Relaxed structures: Sc2SbTe

One point defect at a time was put into Sc2SbTe: Sc vacancy (site 1 of 2); Te vacancy; Sc-on-Te antisite. The perfect cell has 28 atoms. Its lattice was held, and the atoms relaxed.

A neutral Sc vacancy (site 1 of 2) in Sc2SbTe (R3m), 28-atom cell, relaxed in r2SCAN (VASP):
{"group": "R3", "cell": {"a": 10.825, "c": 21.411}, "sites": [["Sb", "3a", 0, 0, 0.4147], ["Sb", "9b", 0.0492, 0.815, 0.079], ["Sb", "9b", 0.1433, 0.4309, 0.4138], ["Sc", "3a", 0, 0, 0.828], ["Sc", "9b", 0.0451, 0.8042, 0.4896], ["Sc", "9b", 0.0457, 0.8038, 0.6671], ["Sc", "9b", 0.1444, 0.4273, 0.001], ["Sc", "9b", 0.1471, 0.4288, 0.8225], ["Te", "3a", 0, 0, 0.2441], ["Te", "9b", 0.0489, 0.8054, 0.9078], ["Te", "9b", 0.1415, 0.4283, 0.2438]]}

A neutral Sc vacancy (site 1 of 2) in Sc2SbTe (R3m), 28-atom cell, relaxed in PBEsol (VASP):
{"group": "R3", "cell": {"a": 10.659, "c": 21.163}, "sites": [["Sb", "3a", 0, 0, 0.4151], ["Sb", "9b", 0.0481, 0.8187, 0.078], ["Sb", "9b", 0.1435, 0.4304, 0.4138], ["Sc", "3a", 0, 0, 0.8278], ["Sc", "9b", 0.0436, 0.8019, 0.4897], ["Sc", "9b", 0.0461, 0.8048, 0.6666], ["Sc", "9b", 0.1445, 0.428, 0.0006], ["Sc", "9b", 0.1461, 0.4279, 0.8234], ["Te", "3a", 0, 0, 0.2445], ["Te", "9b", 0.0487, 0.8066, 0.9087], ["Te", "9b", 0.1418, 0.4292, 0.2438]]}

A neutral Te vacancy in Sc2SbTe (R3m), 28-atom cell, relaxed in r2SCAN (VASP):
{"group": "R3", "cell": {"a": 10.825, "c": 21.411}, "sites": [["Sb", "3a", 0, 0, 0.1136], ["Sb", "9b", 0.0445, 0.8095, 0.7973], ["Sb", "9b", 0.1464, 0.4307, 0.1295], ["Sc", "3a", 0, 0, 0.5398], ["Sc", "3a", 0, 0, 0.7148], ["Sc", "9b", 0.0452, 0.8159, 0.2015], ["Sc", "9b", 0.0516, 0.8109, 0.3815], ["Sc", "9b", 0.1283, 0.4091, 0.7161], ["Sc", "9b", 0.1372, 0.4244, 0.5375], ["Te", "9b", 0.0477, 0.8061, 0.6242], ["Te", "9b", 0.1442, 0.4295, 0.9575]]}

A neutral Te vacancy in Sc2SbTe (R3m), 28-atom cell, relaxed in PBEsol (VASP):
{"group": "R3", "cell": {"a": 10.659, "c": 21.163}, "sites": [["Sb", "3a", 0, 0, 0.1153], ["Sb", "9b", 0.0444, 0.8095, 0.7967], ["Sb", "9b", 0.1449, 0.4302, 0.1293], ["Sc", "3a", 0, 0, 0.5398], ["Sc", "3a", 0, 0, 0.7137], ["Sc", "9b", 0.0452, 0.8154, 0.2022], ["Sc", "9b", 0.0496, 0.8105, 0.381], ["Sc", "9b", 0.1306, 0.412, 0.7152], ["Sc", "9b", 0.1376, 0.4251, 0.5383], ["Te", "9b", 0.0468, 0.8058, 0.6242], ["Te", "9b", 0.1443, 0.43, 0.9579]]}

A neutral Sc-on-Te antisite in Sc2SbTe (R3m), 28-atom cell, relaxed in r2SCAN (VASP):
{"group": "R3", "cell": {"a": 10.825, "c": 21.411}, "sites": [["Sb", "3a", 0, 0, 0.1096], ["Sb", "9b", 0.0422, 0.8114, 0.7997], ["Sb", "9b", 0.1532, 0.4344, 0.1279], ["Sc", "3a", 0, 0, 0.5414], ["Sc", "3a", 0, 0, 0.7141], ["Sc", "3a", 0, 0, 0.9662], ["Sc", "9b", 0.0449, 0.8182, 0.1998], ["Sc", "9b", 0.0522, 0.8081, 0.3808], ["Sc", "9b", 0.1225, 0.3999, 0.7165], ["Sc", "9b", 0.1264, 0.4119, 0.5372], ["Te", "9b", 0.0452, 0.8057, 0.6242], ["Te", "9b", 0.1457, 0.4325, 0.957]]}

A neutral Sc-on-Te antisite in Sc2SbTe (R3m), 28-atom cell, relaxed in PBEsol (VASP):
{"group": "R3", "cell": {"a": 10.659, "c": 21.163}, "sites": [["Sb", "3a", 0, 0, 0.1109], ["Sb", "9b", 0.0414, 0.8112, 0.7992], ["Sb", "9b", 0.1546, 0.4347, 0.1278], ["Sc", "3a", 0, 0, 0.5421], ["Sc", "3a", 0, 0, 0.7131], ["Sc", "3a", 0, 0, 0.9648], ["Sc", "9b", 0.0447, 0.8184, 0.2008], ["Sc", "9b", 0.0523, 0.8083, 0.3802], ["Sc", "9b", 0.1237, 0.4016, 0.717], ["Sc", "9b", 0.1251, 0.4112, 0.5366], ["Te", "9b", 0.0462, 0.8048, 0.624], ["Te", "9b", 0.1456, 0.4309, 0.9577]]}
